Computed properties of MgRh2PdB (P4/mmm)

MgRh2PdB was derived from MgRh2PtB (P4/mmm) by replacing Pt by Pd.

r2SCAN: meta-GGA DFT (our DFT code), gave the structure
PBEsol: plane-wave DFT (our DFT code), relaxed for itself

Computing times, on virtual CPUs of a shared AMD EPYC server
Method | k-points | One run
r2SCAN (our DFT code) | 9×9×9 | 29 s on 1 CPU
PBEsol (our DFT code) | 9×9×9 | 20 s on 1 CPU
SCAN (GPAW) | 9×9×9 | not given
HSE06 (our DFT code) | 7×7×7 | 40 s on 2 CPUs
PBEsol+DMFT (w2dynamics) | 14×14×14 | not given
One run is the wall time to compute the 5-atom cell from scratch, at fixed geometry with those k-points, plus any analysis of its bands, orbitals and charges, which differs between methods. DMFT's k-points and times are for primitive cells, which can have fewer atoms, and one run covers its bands and all the iterations of its loop.

The plasma energy is the unscreened one, from the bands' slopes on the Fermi surface, which was sampled on a fine grid of its own, and not on the k-mesh. It is not the plasmon's energy, which is shifted by transitions between bands. Among metals that have been measured, Drude fits to optical data mostly come within 10% of such values for simple and noble metals. They are up to about 40% lower for transition metals and their compounds, and lower still for strongly correlated ones. The mean over directions is a root mean square. The resistivity is only the part that phonons cause in a perfect, ordered crystal, by the Boltzmann equation with harmonic phonons and no thermal expansion. In tests, half of 74 compounds measured 1.1 to 2 times r2SCAN's value, or 1.2 to 2.1 times PBEsol's, in part from their defects. A quarter measured more, carbides often several times as much, and a few about a third less than was computed. The mean over directions is the inverse of the mean conductivity, and is near a polycrystal's value.

Tetragonal, P4/mmm (No. 123), with a = 4.082 Å, c = 4.128 Å
B 1d (1/2, 1/2, 1/2)
Mg 1a (0, 0, 0)
Rh 2e (0, 1/2, 1/2)
Pd 1c (1/2, 1/2, 0)

Formation energy (eV/atom): r2SCAN gives −0.429, PBEsol gives −0.412
Volume per atom (Å³): r2SCAN gives 13.76, PBEsol gives 13.57
Resistivity from phonons at 300 K (mean over directions), in μΩ cm: PBEsol gives 40.2
Drude plasma energy (mean over directions), in eV: r2SCAN gives 3.91, PBEsol gives 3.82

It has no band gap in r2SCAN, and the states at the Fermi level are mainly Rh d. It has none in HSE06 either. The hybrid HSE06 in our DFT code disagrees on the formation energy, giving −0.560 eV/atom. Dynamical mean-field theory (PBEsol+DMFT in w2dynamics; U = 5.1 eV and J = 0.7 eV on Pd d; U = 4.5 eV and J = 0.67 eV on Rh d) describes the paramagnet at 600 K. Such results depend on U and J. The paramagnet is a Fermi liquid. It has a mass enhancement of 1.2 and no large unscreened d moment.

At 0 K, r2SCAN finds an imaginary vibration in a supercell of 1080 atoms, which may only come from too few k-points, though PBEsol finds no imaginary vibration in a supercell of 135 atoms.